Monoclinic ZrSnS2Se2 from first principles

The starting structure is that of SnSe2 (P-3m1), with 1/2 of the Sn replaced by Zr and 1/2 of the Se replaced by S in one ordered arrangement.

How was it computed?
The geometry is from PBE+D3(BJ) (VASP, 450 eV cutoff) under symmetry constraints.

Computing times, on virtual CPUs of a shared server
Method | k-points | One run
PBE+D3(BJ) (VASP) | 7×11×6 | 4.3 min on 2 CPUs
One run is the wall time to compute the 6-atom cell from scratch, at fixed geometry with those k-points, plus any analysis of its bands, orbitals and charges, which differs between methods.

The density of states is a broadened average over interpolated bands, and can be 20% or more from the value at the Fermi level itself. The orbitals' densities at the program's own Fermi level add up to more than the PBE+D3(BJ) density of states. Two such values in three are over 10% too low, and some by half. The formation energy's elemental references include the S8 molecule.

Where are the atoms?
data_ZrSnS2Se2
_symmetry_space_group_name_H-M 'P2/m'
_symmetry_Int_Tables_number 10
_cell_length_a 5.885
_cell_length_b 3.711
_cell_length_c 6.582
_cell_angle_alpha 90
_cell_angle_beta 93.8
_cell_angle_gamma 90
loop_
_atom_site_label
_atom_site_fract_x
_atom_site_fract_y
_atom_site_fract_z
S1 0.2443 0.5 0.6702
Se1 0.2746 0 0.1792
Zr1 0 0 0.5
Sn1 0 0.5 0

What does the calculation predict?
Method | Formation energy (eV/atom) | Volume per atom (Å³) | Density of states at E_F (states/eV per atom)
PBE+D3(BJ) | −0.922 | 23.91 | 0.15

It has no band gap in PBE+D3(BJ), and the states at the Fermi level are mainly Se p and S p.